Relaxed structures: Pb3Zn2S2Te3

One point defect at a time was put into Pb3Zn2S2Te3: Te vacancy (site 2 of 3); Pb-on-Te antisite (site 3 of 3). The perfect cell has 30 atoms. Its lattice was held, and the atoms relaxed.

Pb3Zn2S2Te3 (Cm), relaxed in HSE06:
{"group": "Cm", "cell": {"a": 17.422, "b": 4.127, "c": 11.173, "beta": 127.45}, "sites": [["Pb", "2a", 0.0906, 0.5, 0.884], ["Pb", "2a", 0.2328, 0, 0.2973], ["Pb", "2a", 0.2922, 0.5, 0.7328], ["S", "2a", 0.0735, 0.5, 0.3911], ["S", "2a", 0.4705, 0.5, 0.0209], ["Te", "2a", 0.1293, 0, 0.7365], ["Te", "2a", 0.327, 0.5, 0.2339], ["Te", "2a", 0.3706, 0, 0.6342], ["Zn", "2a", 0.0215, 0, 0.4316], ["Zn", "2a", 0.4922, 0, 0.1376]]}

Pb3Zn2S2Te3 (Cm), relaxed in r2SCAN:
{"group": "Cm", "cell": {"a": 17.294, "b": 4.121, "c": 11.029, "beta": 127.04}, "sites": [["Pb", "2a", 0.0869, 0.5, 0.8876], ["Pb", "2a", 0.2328, 0, 0.2911], ["Pb", "2a", 0.2898, 0.5, 0.7339], ["S", "2a", 0.0765, 0.5, 0.3944], ["S", "2a", 0.4718, 0.5, 0.0226], ["Te", "2a", 0.1271, 0, 0.7379], ["Te", "2a", 0.33, 0.5, 0.2285], ["Te", "2a", 0.3677, 0, 0.6308], ["Zn", "2a", 0.0229, 0, 0.4333], ["Zn", "2a", 0.4945, 0, 0.1399]]}

A neutral Te vacancy (site 2 of 3) in Pb3Zn2S2Te3 (Cm), 30-atom cell, relaxed in HSE06:
29
Lattice="-8.7091 -6.1906 0.1909 -8.7091 6.1906 0.1909 6.598 0 -9.0167" pbc="T T T"
S 6.055 0 -8.856
S -2.764 -2.035 -8.692
S -2.764 2.035 -8.692
Zn -3.08 -4.141 -7.629
Zn -3.107 0 -7.576
Zn -3.08 4.141 -7.629
Te 2.087 0 -6.917
Te -6.803 -1.957 -6.415
Te -6.803 1.957 -6.415
Pb -0.004 -2.002 -6.239
Pb -0.004 2.002 -6.239
S -3.361 -4.134 -5.381
S -3.361 4.134 -5.381
S -3.404 0 -5.338
Pb -8.699 0 -5.234
Zn -4.549 -2.098 -4.926
Zn -4.549 2.098 -4.926
Zn -13.292 0 -4.827
Te -8.584 -4.061 -3.035
Te -8.584 4.061 -3.035
Pb -1.895 0 -2.291
Te -4.78 -2.021 -2.245
Pb -10.382 -1.799 -2.219
Pb -10.382 1.799 -2.219
Te -4.78 2.021 -2.245
Te -13.458 0 -2.105
Pb -6.878 0 -1.484
Pb -6.349 -4.144 -0.877
Pb -6.349 4.144 -0.877

A neutral Te vacancy (site 2 of 3) in Pb3Zn2S2Te3 (Cm), 30-atom cell, relaxed in PBEsol:
29
Lattice="-8.3359 -6.1328 0.0885 -8.3359 6.1328 0.0885 6.2164 0 -8.7409" pbc="T T T"
S -2.669 -2.011 -8.556
S 5.847 0 -8.587
S -2.669 2.011 -8.556
Zn -2.933 -4.09 -7.482
Zn -2.933 4.09 -7.482
Zn -2.965 0 -7.424
Te 2.043 0 -6.942
Te -6.54 -1.909 -6.419
Te -6.54 1.909 -6.419
Pb -0.097 -1.949 -6.187
Pb -0.097 1.949 -6.187
S -3.211 -4.104 -5.245
Pb -8.52 0 -5.224
S -3.24 0 -5.193
S -3.211 4.104 -5.245
Zn -12.817 0 -4.885
Zn -4.406 -2.075 -4.819
Zn -4.406 2.075 -4.819
Te -8.243 -3.98 -3.117
Te -8.243 3.98 -3.117
Pb -10.156 -1.814 -2.311
Pb -1.867 0 -2.262
Pb -10.156 1.814 -2.311
Te -4.545 -2.03 -2.171
Te -13.04 0 -2.213
Te -4.545 2.03 -2.171
Pb -6.732 0 -1.532
Pb -6.219 -4.094 -0.779
Pb -6.219 4.094 -0.779

A neutral Te vacancy (site 2 of 3) in Pb3Zn2S2Te3 (Cm), 30-atom cell, relaxed in r2SCAN:
29
Lattice="-8.6461 -6.1812 0.1397 -8.6461 6.1812 0.1397 6.4996 0 -8.9101" pbc="T T T"
S 5.991 0 -8.732
S -2.822 -2.033 -8.632
S -2.822 2.033 -8.632
Zn -3.084 -4.13 -7.574
Zn -3.084 4.13 -7.574
Zn -3.123 0 -7.524
Te 2.113 0 -6.91
Te -6.719 -1.955 -6.443
Te -6.719 1.955 -6.443
Pb -0.011 -1.995 -6.25
Pb -0.011 1.995 -6.25
S -3.342 -4.131 -5.333
Pb -8.651 0 -5.276
S -3.377 0 -5.29
S -3.342 4.131 -5.333
Zn -4.524 -2.095 -4.893
Zn -13.225 0 -4.859
Zn -4.524 2.095 -4.893
Te -8.56 -4.043 -3.09
Te -8.56 4.043 -3.09
Pb -10.381 -1.79 -2.276
Pb -1.922 0 -2.266
Pb -10.381 1.79 -2.276
Te -4.756 -2.033 -2.229
Te -13.436 0 -2.156
Te -4.756 2.033 -2.229
Pb -6.887 0 -1.522
Pb -6.38 -4.131 -0.86
Pb -6.38 4.131 -0.86

A neutral Pb-on-Te antisite (site 3 of 3) in Pb3Zn2S2Te3 (Cm), 30-atom cell, relaxed in HSE06:
30
Lattice="-8.7091 -6.1906 0.1909 -8.7091 6.1906 0.1909 6.598 0 -9.0167" pbc="T T T"
S 6.001 0.022 -8.841
S -2.708 -2.085 -8.65
S -2.552 2.064 -8.387
Zn -3.222 -4.127 -7.638
Zn -3.034 -0.093 -7.495
Zn -3.034 4.22 -7.495
Pb -6.47 2.064 -7.017
Te 1.995 -0.661 -6.868
Te -6.714 -1.403 -6.677
Pb 0.286 2.064 -6.512
Pb -0.395 -2.363 -6.075
Pb -9.104 0.299 -5.884
S -3.741 -4.127 -5.44
S -3.319 -0.023 -5.243
S -3.319 4.15 -5.243
Zn -4.56 2.064 -4.984
Zn -4.69 -1.972 -4.934
Zn -13.399 -0.091 -4.743
Te -8.466 -4.127 -3.382
Te -8.632 0.07 -2.956
Te -8.632 4.057 -2.956
Pb -1.822 0.071 -2.464
Pb -10.531 -2.134 -2.273
Te -4.671 -2.037 -2.247
Te -4.749 2.064 -2.24
Te -13.38 -0.027 -2.056
Pb -10.565 2.064 -1.748
Pb -6.294 -4.127 -0.867
Pb -6.344 -0.02 -0.867
Pb -6.344 4.147 -0.867

A neutral Pb-on-Te antisite (site 3 of 3) in Pb3Zn2S2Te3 (Cm), 30-atom cell, relaxed in PBEsol:
30
Lattice="-8.3359 -6.1328 0.0885 -8.3359 6.1328 0.0885 6.2164 0 -8.7409" pbc="T T T"
S 5.766 0.02 -8.578
S -2.57 -2.064 -8.489
S -2.292 2.044 -8.112
Zn -3.099 -4.089 -7.497
Zn -2.919 -0.101 -7.304
Zn -2.919 4.19 -7.304
Pb -6.126 2.044 -7.086
Te 2.009 -0.761 -6.859
Te -6.327 -1.284 -6.771
Pb 0.403 2.044 -6.6
Pb -0.462 -2.345 -6.024
Pb -8.798 0.301 -5.935
S -3.622 -4.089 -5.329
S -3.212 -0.013 -5.073
S -3.212 4.102 -5.073
Zn -4.58 -1.956 -4.861
Zn -4.481 2.044 -4.867
Zn -12.916 -0.089 -4.773
Te -8.085 -4.089 -3.564
Te -8.409 0.149 -2.99
Te -8.409 3.94 -2.99
Pb -1.833 0.116 -2.452
Pb -10.169 -2.161 -2.364
Te -4.552 -2.025 -2.235
Te -4.66 2.044 -2.186
Te -12.888 -0.019 -2.147
Pb -10.346 2.044 -1.566
Pb -6.253 -4.089 -0.893
Pb -6.274 -0.042 -0.824
Pb -6.274 4.13 -0.824

A neutral Pb-on-Te antisite (site 3 of 3) in Pb3Zn2S2Te3 (Cm), 30-atom cell, relaxed in r2SCAN:
30
Lattice="-8.6461 -6.1812 0.1397 -8.6461 6.1812 0.1397 6.4996 0 -8.9101" pbc="T T T"
S 5.914 0.023 -8.729
S -2.732 -2.083 -8.59
S -2.582 2.06 -8.345
Zn -3.217 -4.121 -7.58
Zn -3.044 -0.088 -7.452
Zn -3.044 4.209 -7.452
Pb -6.396 2.06 -7.026
Te 2.022 -0.632 -6.841
Te -6.624 -1.429 -6.701
Pb 0.269 2.06 -6.496
Pb -0.399 -2.345 -6.076
Pb -9.045 0.285 -5.936
S -3.69 -4.121 -5.384
S -3.304 -0.013 -5.21
S -3.304 4.134 -5.21
Zn -4.565 2.06 -4.954
Zn -4.662 -1.97 -4.919
Zn -13.308 -0.09 -4.78
Te -8.402 -4.121 -3.414
Te -8.616 0.069 -3.003
Te -8.616 4.052 -3.003
Pb -1.85 0.091 -2.445
Pb -10.496 -2.151 -2.306
Te -4.688 -2.025 -2.255
Te -4.785 2.06 -2.229
Te -13.334 -0.036 -2.115
Pb -10.565 2.06 -1.792
Pb -6.299 -4.121 -0.863
Pb -6.388 -0.028 -0.859
Pb -6.388 4.149 -0.859
